TaNb2Au6 (R-3m)

TaNb2Au6 was built from NbAu2 (P6/mmm) by replacing 33.3% of the Nb by Ta in an ordered pattern.

Method
The geometry is from r2SCAN (our DFT code, 500 eV cutoff) under symmetry constraints. Values from the hybrid HSE06 (our DFT code), PBEsol (our DFT code) and the machine-learned potential PET-MAD-S 1.6 follow a separate relaxation.

Computing times, on virtual CPUs of a shared AMD EPYC server
Method | k-points | One run
r2SCAN (our DFT code) | 6×6×6 | 40 s on 1 CPU
r2SCAN (VASP) | 6×6×6 | not given
PBEsol (our DFT code) | 6×6×6 | 30 s on 1 CPU
LAK (VASP) | 6×6×6 | not given
HSE06 (our DFT code) | 6×6×6 | 56 s on 6 CPUs
PET-MAD-S 1.6 | n/a | under 1 s on 1 CPU
PBEsol+DMFT (w2dynamics) | 6×6×6 | not given
One run is the wall time to compute the 9-atom cell from scratch, at fixed geometry with those k-points, plus any analysis of its bands, orbitals and charges, which differs between methods. DMFT's k-points and times are for primitive cells, which can have fewer atoms, and one run covers its bands and all the iterations of its loop.

HSE06 tends to make a metal's bands too wide and its moments too large, so a GGA is often nearer to measurement. The density of states is a broadened average over interpolated bands, and can be 20% or more from the value at the Fermi level itself.

Structure
Trigonal, R-3m (No. 166, hexagonal axes), with a = 8.063 Å, c = 8.237 Å
Ta 3a (0, 0, 0)
Nb 6c (0, 0, 0.335)
Au 18g (0, 0.3335, 1/2)

Properties
Formation energy (eV/atom): r2SCAN gives −0.135, HSE06 gives −0.113, PBEsol gives −0.176, PET-MAD-S 1.6 gives −0.120
Volume per atom (Å³): r2SCAN gives 17.18, HSE06 gives 17.08, PBEsol gives 16.82, PET-MAD-S 1.6 gives 17.19
Bulk modulus (GPa): HSE06 gives 200, PBEsol gives 210, PET-MAD-S 1.6 gives 172
Density of states within 0.4 eV of E_F (states/eV per atom): r2SCAN gives 0.32, HSE06 gives 0.24, PBEsol gives 0.34
Shear modulus (GPa): HSE06 gives 74, PBEsol gives 76, PET-MAD-S 1.6 gives 56
Debye temperature from elasticity (K): HSE06 gives 273, PBEsol gives 276, PET-MAD-S 1.6 gives 238

It has no band gap in r2SCAN. It has none in HSE06 either. Dynamical mean-field theory (PBEsol+DMFT in w2dynamics; U = 3 eV and J = 0.48 eV on Nb d) describes the paramagnet at 600 K. Such results depend on U and J. The paramagnet is a Fermi liquid. It has a mass enhancement of 1.1 and no large unscreened d moment.

Stability
At 0 K, r2SCAN finds no imaginary vibration at the zone centre.